Relaxed structures: BaSrHfTiO6

A uniaxial stress strained BaSrHfTiO6 along [001]. Positive strain is tensile. Indices refer to the conventional cell of the ordered crystal (Pmmm). On the tetragonal axes of the simpler crystal in which Sr and Ba aren't told apart, [001] is of the type <100>. The atoms and the rest of the lattice relaxed, so that the only stress is the imposed one.

BaSrHfTiO6 (Pmmm), unstable to distortion according to a learned potential, relaxed in PBE (GPAW):
{"group": "Pmmm", "cell": {"a": 4.109, "b": 5.764, "c": 5.767}, "sites": [["Ba", "1g", 0, 0.5, 0.5], ["Hf", "1d", 0.5, 0, 0.5], ["O", "1c", 0, 0, 0.5], ["O", "1e", 0, 0.5, 0], ["O", "4v", 0.5, 0.2538, 0.2398], ["Sr", "1a", 0, 0, 0], ["Ti", "1f", 0.5, 0.5, 0]]}

BaSrHfTiO6 (Pmmm), -1.5% uniaxial strain along [001], relaxed in PBE (GPAW):
{"group": "Pmmm", "cell": {"a": 4.122, "b": 5.68, "c": 5.79}, "sites": [["Ba", "1e", 0, 0.5, 0], ["Hf", "1h", 0.5, 0.5, 0.5], ["O", "1a", 0, 0, 0], ["O", "1g", 0, 0.5, 0.5], ["O", "4v", 0.5, 0.2399, 0.2459], ["Sr", "1c", 0, 0, 0.5], ["Ti", "1b", 0.5, 0, 0]]}

BaSrHfTiO6 (Pmmm), -0.75% uniaxial strain along [001], relaxed in PBE (GPAW):
{"group": "Pmmm", "cell": {"a": 4.115, "b": 5.724, "c": 5.777}, "sites": [["Ba", "1e", 0, 0.5, 0], ["Hf", "1h", 0.5, 0.5, 0.5], ["O", "1a", 0, 0, 0], ["O", "1g", 0, 0.5, 0.5], ["O", "4v", 0.5, 0.2399, 0.246], ["Sr", "1c", 0, 0, 0.5], ["Ti", "1b", 0.5, 0, 0]]}

BaSrHfTiO6 (Pmmm), +0.75% uniaxial strain along [001], relaxed in PBE (GPAW):
{"group": "Pmmm", "cell": {"a": 4.103, "b": 5.752, "c": 5.81}, "sites": [["Ba", "1g", 0, 0.5, 0.5], ["Hf", "1d", 0.5, 0, 0.5], ["O", "1c", 0, 0, 0.5], ["O", "1e", 0, 0.5, 0], ["O", "4v", 0.5, 0.2536, 0.2398], ["Sr", "1a", 0, 0, 0], ["Ti", "1f", 0.5, 0.5, 0]]}

BaSrHfTiO6 (Pmmm), +1.5% uniaxial strain along [001], relaxed in PBE (GPAW):
{"group": "Pmmm", "cell": {"a": 4.097, "b": 5.741, "c": 5.853}, "sites": [["Ba", "1g", 0, 0.5, 0.5], ["Hf", "1d", 0.5, 0, 0.5], ["O", "1c", 0, 0, 0.5], ["O", "1e", 0, 0.5, 0], ["O", "4v", 0.5, 0.2535, 0.2397], ["Sr", "1a", 0, 0, 0], ["Ti", "1f", 0.5, 0.5, 0]]}

BaSrHfTiO6 (Pmmm), +1.5% uniaxial strain along [001], other dimensions held, relaxed in PBE (GPAW):
{"group": "Pmmm", "cell": {"a": 4.109, "b": 5.764, "c": 5.853}, "sites": [["Ba", "1g", 0, 0.5, 0.5], ["Hf", "1d", 0.5, 0, 0.5], ["O", "1c", 0, 0, 0.5], ["O", "1e", 0, 0.5, 0], ["O", "4v", 0.5, 0.2536, 0.2399], ["Sr", "1a", 0, 0, 0], ["Ti", "1f", 0.5, 0.5, 0]]}
